Relaxed structures: Mg3S2Te

A uniaxial stress strained Mg3S2Te along [11-20]. Positive strain is tensile. Indices refer to the conventional cell of the ordered crystal (P-3m1). On the cubic axes of the simpler crystal in which S and Te aren't told apart, [11-20] is of the type <110>. The atoms and the rest of the lattice relaxed, so that the only stress is the imposed one.

Mg3S2Te (P-3m1), relaxed in HSE06 (VASP):
{"group": "P-3m1", "cell": {"a": 3.847, "c": 18.876}, "sites": [["Mg", "1a", 0, 0, 0], ["Mg", "1b", 0, 0, 0.5], ["Mg", "2d", "1/3", "2/3", 0.1546], ["Mg", "2d", "1/3", "2/3", 0.6909], ["S", "2c", 0, 0, 0.232], ["S", "2d", "1/3", "2/3", 0.9227], ["Te", "2d", "1/3", "2/3", 0.4049]]}

Mg3S2Te (P-3m1), -1% uniaxial strain along [11-20], relaxed in HSE06 (VASP):
{"group": "C2/m", "cell": {"a": 6.68, "b": 3.808, "c": 18.918, "beta": 90.06}, "sites": [["Mg", "2a", 0, 0, 0], ["Mg", "2c", 0, 0, 0.5], ["Mg", "4i", 0.164, 0.5, 0.809], ["Mg", "4i", 0.1679, 0.5, 0.3454], ["S", "4i", 0.002, 0, 0.268], ["S", "4i", 0.166, 0.5, 0.5773], ["Te", "4i", 0.1681, 0.5, 0.0952]]}

Mg3S2Te (P-3m1), -1% uniaxial strain along [11-20], relaxed in PBEsol (VASP):
{"group": "C2/m", "cell": {"a": 6.665, "b": 3.801, "c": 18.881, "beta": 90.0}, "sites": [["Mg", "2a", 0, 0, 0], ["Mg", "2c", 0, 0, 0.5], ["Mg", "4i", 0.1641, 0.5, 0.8085], ["Mg", "4i", 0.1679, 0.5, 0.3457], ["S", "4i", 0.002, 0, 0.2683], ["S", "4i", 0.166, 0.5, 0.5772], ["Te", "4i", 0.1681, 0.5, 0.0954]]}

Mg3S2Te (P-3m1), -1% uniaxial strain along [11-20], relaxed in r2SCAN (VASP):
{"group": "C2/m", "cell": {"a": 6.694, "b": 3.817, "c": 18.948, "beta": 90.08}, "sites": [["Mg", "2a", 0, 0, 0], ["Mg", "2c", 0, 0, 0.5], ["Mg", "4i", 0.1641, 0.5, 0.8092], ["Mg", "4i", 0.1679, 0.5, 0.3453], ["S", "4i", 0.0019, 0, 0.2679], ["S", "4i", 0.1661, 0.5, 0.5773], ["Te", "4i", 0.168, 0.5, 0.0951]]}

Mg3S2Te (P-3m1), -2% uniaxial strain along [11-20], relaxed in HSE06 (VASP):
{"group": "C2/m", "cell": {"a": 6.697, "b": 3.77, "c": 18.959, "beta": 90.11}, "sites": [["Mg", "2a", 0, 0, 0], ["Mg", "2c", 0, 0, 0.5], ["Mg", "4i", 0.1616, 0.5, 0.809], ["Mg", "4i", 0.1691, 0.5, 0.3454], ["S", "4i", 0.004, 0, 0.268], ["S", "4i", 0.1655, 0.5, 0.5773], ["Te", "4i", 0.1694, 0.5, 0.0952]]}

Mg3S2Te (P-3m1), -2% uniaxial strain along [11-20], relaxed in PBEsol (VASP):
{"group": "C2/m", "cell": {"a": 6.68, "b": 3.763, "c": 18.941, "beta": 90.05}, "sites": [["Mg", "2a", 0, 0, 0], ["Mg", "2c", 0, 0, 0.5], ["Mg", "4i", 0.1615, 0.5, 0.6918], ["Mg", "4i", 0.1692, 0.5, 0.1542], ["S", "4i", 0.0043, 0, 0.2317], ["S", "4i", 0.1654, 0.5, 0.9228], ["Te", "4i", 0.1696, 0.5, 0.4046]]}

Mg3S2Te (P-3m1), -2% uniaxial strain along [11-20], relaxed in r2SCAN (VASP):
{"group": "C2/m", "cell": {"a": 6.71, "b": 3.778, "c": 18.99, "beta": 90.13}, "sites": [["Mg", "2a", 0, 0, 0], ["Mg", "2c", 0, 0, 0.5], ["Mg", "4i", 0.1618, 0.5, 0.8092], ["Mg", "4i", 0.1689, 0.5, 0.3453], ["S", "4i", 0.0037, 0, 0.2679], ["S", "4i", 0.1655, 0.5, 0.5773], ["Te", "4i", 0.1691, 0.5, 0.0951]]}

Mg3S2Te (P-3m1), -3% uniaxial strain along [11-20], relaxed in HSE06 (VASP):
{"group": "C2/m", "cell": {"a": 6.714, "b": 3.732, "c": 19.003, "beta": 90.15}, "sites": [["Mg", "2a", 0, 0, 0], ["Mg", "2c", 0, 0, 0.5], ["Mg", "4i", 0.1592, 0.5, 0.809], ["Mg", "4i", 0.1703, 0.5, 0.3454], ["S", "4i", 0.0059, 0, 0.268], ["S", "4i", 0.1649, 0.5, 0.5773], ["Te", "4i", 0.1706, 0.5, 0.0952]]}

Mg3S2Te (P-3m1), -3% uniaxial strain along [11-20], relaxed in PBEsol (VASP):
{"group": "C2/m", "cell": {"a": 6.694, "b": 3.724, "c": 18.998, "beta": 90.08}, "sites": [["Mg", "2a", 0, 0, 0], ["Mg", "2c", 0, 0, 0.5], ["Mg", "4i", 0.1596, 0.5, 0.6919], ["Mg", "4i", 0.1701, 0.5, 0.1542], ["S", "4i", 0.006, 0, 0.2317], ["S", "4i", 0.1648, 0.5, 0.9228], ["Te", "4i", 0.1704, 0.5, 0.4045]]}

Mg3S2Te (P-3m1), -3% uniaxial strain along [11-20], relaxed in r2SCAN (VASP):
{"group": "C2/m", "cell": {"a": 6.727, "b": 3.74, "c": 19.03, "beta": 90.2}, "sites": [["Mg", "2a", 0, 0, 0], ["Mg", "2c", 0, 0, 0.5], ["Mg", "4i", 0.1593, 0.5, 0.8092], ["Mg", "4i", 0.1702, 0.5, 0.3453], ["S", "4i", 0.0057, 0, 0.2679], ["S", "4i", 0.1649, 0.5, 0.5774], ["Te", "4i", 0.1704, 0.5, 0.0951]]}

Mg3S2Te (P-3m1), -3% uniaxial strain along [11-20], other dimensions held, relaxed in HSE06 (VASP):
{"group": "C2/m", "cell": {"a": 6.663, "b": 3.732, "c": 18.876, "beta": 90.0}, "sites": [["Mg", "2a", 0, 0, 0], ["Mg", "2c", 0, 0, 0.5], ["Mg", "4i", 0.1611, 0.5, 0.8089], ["Mg", "4i", 0.1695, 0.5, 0.3454], ["S", "4i", 0.0045, 0, 0.2681], ["S", "4i", 0.1653, 0.5, 0.5773], ["Te", "4i", 0.1697, 0.5, 0.0952]]}

Mg3S2Te (P-3m1), -3% uniaxial strain along [11-20], other dimensions held, relaxed in PBEsol (VASP):
{"group": "C2/m", "cell": {"a": 6.65, "b": 3.724, "c": 18.83, "beta": 90.0}, "sites": [["Mg", "2a", 0, 0, 0], ["Mg", "2c", 0, 0, 0.5], ["Mg", "4i", 0.1608, 0.5, 0.6919], ["Mg", "4i", 0.1696, 0.5, 0.1541], ["S", "4i", 0.0049, 0, 0.2316], ["S", "4i", 0.1652, 0.5, 0.9228], ["Te", "4i", 0.1701, 0.5, 0.4045]]}

Mg3S2Te (P-3m1), -3% uniaxial strain along [11-20], other dimensions held, relaxed in r2SCAN (VASP):
{"group": "C2/m", "cell": {"a": 6.677, "b": 3.74, "c": 18.911, "beta": 90.0}, "sites": [["Mg", "2a", 0, 0, 0], ["Mg", "2c", 0, 0, 0.5], ["Mg", "4i", 0.1611, 0.5, 0.809], ["Mg", "4i", 0.1694, 0.5, 0.3454], ["S", "4i", 0.0044, 0, 0.268], ["S", "4i", 0.1653, 0.5, 0.5773], ["Te", "4i", 0.1697, 0.5, 0.0952]]}
